Relaxed structures: ScFe2

In ScFe2, one Sc atom in 8 was replaced by Y or Zr. All runs used one cell of 24 atoms, in which the atoms and the lattice relaxed.

ScFe2 (Fd-3m), spin-polarized, relaxed in PBE (GPAW):
{"group": "Fd-3m", "origin": 2, "cell": {"a": 6.972}, "sites": [["Fe", "16d", 0, 0, 0.5], ["Sc", "8a", 0.125, 0.125, 0.125]]}

Y substituting for Sc in ScFe2 (Fd-3m), 1 in 8, spin-polarized, relaxed in PBE (GPAW):
{"group": "P-43m", "cell": {"a": 7.01}, "sites": [["Fe", "4e", 0.1245, 0.1245, 0.1245], ["Fe", "12i", 0.1214, 0.3731, 0.3731], ["Sc", "3d", 0, 0, 0.5], ["Sc", "4e", 0.2472, 0.2472, 0.7528], ["Y", "1b", 0.5, 0.5, 0.5]]}

Zr substituting for Sc in ScFe2 (Fd-3m), 1 in 8, spin-polarized, relaxed in PBE (GPAW):
{"group": "P-43m", "cell": {"a": 6.981}, "sites": [["Fe", "4e", 0.1252, 0.1252, 0.1252], ["Fe", "12i", 0.1255, 0.3755, 0.3755], ["Sc", "3d", 0, 0, 0.5], ["Sc", "4e", 0.248, 0.248, 0.752], ["Zr", "1b", 0.5, 0.5, 0.5]]}
